Zr3Cu4Al2 (C2/m)

The starting structure is a calculated one from the Alexandria database (agm003338967).

How was it computed?
Structure relaxed by r2SCAN in the program VASP. Also run on that structure: the hybrid HSE06 (VASP). Relaxed separately: PBEsol (GPAW) and the machine-learned potential MACE-MPA-0.

Computing times, on virtual CPUs of a shared Intel Xeon server
Method | k-points | One run
r2SCAN (VASP) | 9×9×5 | not given
r2SCAN (GPAW) | 9×9×5 | 11 min on 8 CPUs
PBEsol (GPAW) | 9×9×5 | 3.7 min on 8 CPUs
MGGAC (VASP) | 9×9×5 | not given
HSE06 (VASP) | 8×8×6 | not given
MACE-MPA-0 | n/a | under 1 s on 1 CPU
One run is the wall time to compute the 9-atom cell from scratch, at fixed geometry with those k-points, plus any analysis of its bands, orbitals and charges, which differs between methods. HSE06 (VASP) takes its exact exchange from every second k-point along each axis.

HSE06 tends to make a metal's bands too wide and its moments too large, so a GGA is often nearer to measurement. The density of states is a broadened average over interpolated bands, and can be 20% or more from the value at the Fermi level itself.

Where are the atoms?
The crystal is monoclinic (C2/m). Its primitive cell in fractional coordinates:
a, b, c = 5.363, 5.363, 7.991 Å; α, β, γ = 113.92°, 113.92°, 45.84°
Al 0.3697 0.3697 0.7041
Al 0.6303 0.6303 0.2959
Cu 0.0878 0.0878 0.423
Cu 0.9122 0.9122 0.577
Cu 0.2902 0.2902 0.9535
Cu 0.7098 0.7098 0.0465
Zr 0 0 0
Zr 0.3462 0.3462 0.3145
Zr 0.6538 0.6538 0.6855

What does the calculation predict?
Method | Formation energy (eV/atom) | Volume per atom (Å³) | Bulk modulus (GPa) | Density of states at E_F (states/eV per atom)
r2SCAN | −0.299 | 16.45 | n/a | 0.73
HSE06 | n/a | n/a | n/a | 0.49
PBEsol | −0.283 | 16.06 | n/a | 0.90
MACE-MPA-0 | −0.305 | 16.36 | 105 | n/a

It has no band gap in r2SCAN, and the states at the Fermi level are mainly Zr d and Cu d. It has none in HSE06 either. The force field EAM has no result, as it relaxes the parent to another structure.

What is known of its stability?
At 0 K, MACE-MPA-0 finds it unstable, with imaginary vibration in a supercell of 72 atoms (down to 43i cm⁻¹).